Relaxed structures: Na2AsH

In Na2AsH, every As atom was replaced by P or Bi. Each began in the structure of Na2AsH, and the atoms and the lattice relaxed within its symmetry.

Na2AsH (I4mm), relaxed in PBEsol (Quantum ESPRESSO):
{"group": "I4mm", "cell": {"a": 5.132, "c": 6.532}, "sites": [["As", "2a", 0, 0, 0.759], ["H", "2a", 0, 0, 0.5212], ["Na", "4b", 0, 0.5, 0.0008]]}

Na2AsH (I4mm), relaxed in LDA (GPAW):
{"group": "I4mm", "cell": {"a": 5.032, "c": 6.397}, "sites": [["As", "2a", 0, 0, 0.76], ["H", "2a", 0, 0, 0.5167], ["Na", "4b", 0, 0.5, 0.0026]]}

Na2AsH (I4mm), relaxed in MS2 (VASP):
{"group": "I4mm", "cell": {"a": 5.127, "c": 6.574}, "sites": [["As", "2a", 0, 0, 0.7647], ["H", "2a", 0, 0, 0.5298], ["Na", "4b", 0, 0.5, 0.4937]]}

Na2PH (I4mm), relaxed in PBEsol (Quantum ESPRESSO):
{"group": "I4mm", "cell": {"a": 5.001, "c": 6.39}, "sites": [["H", "2a", 0, 0, 0.5281], ["Na", "4b", 0, 0.5, 0.4993], ["P", "2a", 0, 0, 0.7553]]}

Na2PH (I4mm), relaxed in LDA (GPAW):
{"group": "I4mm", "cell": {"a": 4.909, "c": 6.266}, "sites": [["H", "2a", 0, 0, 0.5242], ["Na", "4b", 0, 0.5, 0.0008], ["P", "2a", 0, 0, 0.7561]]}

Na2PH (I4mm), relaxed in MS2 (VASP):
{"group": "I4mm", "cell": {"a": 4.977, "c": 6.346}, "sites": [["H", "2a", 0, 0, 0.5291], ["Na", "4b", 0, 0.5, 0.4985], ["P", "2a", 0, 0, 0.7558]]}

Na2BiH (I4mm), unstable to distortion according to a learned potential, relaxed in PBEsol (Quantum ESPRESSO):
{"group": "I4mm", "cell": {"a": 5.561, "c": 6.983}, "sites": [["Bi", "2a", 0, 0, 0.7671], ["H", "2a", 0, 0, 0.5046], ["Na", "4b", 0, 0.5, 0.0051]]}

Na2BiH (I4mm), unstable to distortion according to a learned potential, relaxed in LDA (GPAW):
{"group": "I4mm", "cell": {"a": 5.439, "c": 6.831}, "sites": [["Bi", "2a", 0, 0, 0.7675], ["H", "2a", 0, 0, 0.5017], ["Na", "4b", 0, 0.5, 0.0064]]}

Na2BiH (I4mm), unstable to distortion according to a learned potential, relaxed in MS2 (VASP):
{"group": "I4mm", "cell": {"a": 5.572, "c": 6.936}, "sites": [["Bi", "2a", 0, 0, 0.7655], ["H", "2a", 0, 0, 0.5019], ["Na", "4b", 0, 0.5, 0.0072]]}

Na2PH (I4mm), held on the lattice of Na2AsH, relaxed in r2SCAN (VASP):
{"group": "I4mm", "cell": {"a": 5.125, "c": 6.561}, "sites": [["H", "2a", 0, 0, 0.5343], ["Na", "4b", 0, 0.5, 0.4971], ["P", "2a", 0, 0, 0.7533]]}

Na2PH (I4mm), held on the lattice of Na2AsH, relaxed in PBEsol (Quantum ESPRESSO):
{"group": "I4mm", "cell": {"a": 5.132, "c": 6.532}, "sites": [["H", "2a", 0, 0, 0.5327], ["Na", "4b", 0, 0.5, 0.497], ["P", "2a", 0, 0, 0.7553]]}

Na2PH (I4mm), held on the lattice of Na2AsH, relaxed in LDA (GPAW):
{"group": "I4mm", "cell": {"a": 5.032, "c": 6.397}, "sites": [["H", "2a", 0, 0, 0.5289], ["Na", "4b", 0, 0.5, 0.4983], ["P", "2a", 0, 0, 0.7563]]}

Na2PH (I4mm), held on the lattice of Na2AsH, relaxed in MS2 (VASP):
{"group": "I4mm", "cell": {"a": 5.124, "c": 6.509}, "sites": [["H", "2a", 0, 0, 0.5378], ["Na", "4b", 0, 0.5, 0.4926], ["P", "2a", 0, 0, 0.759]]}
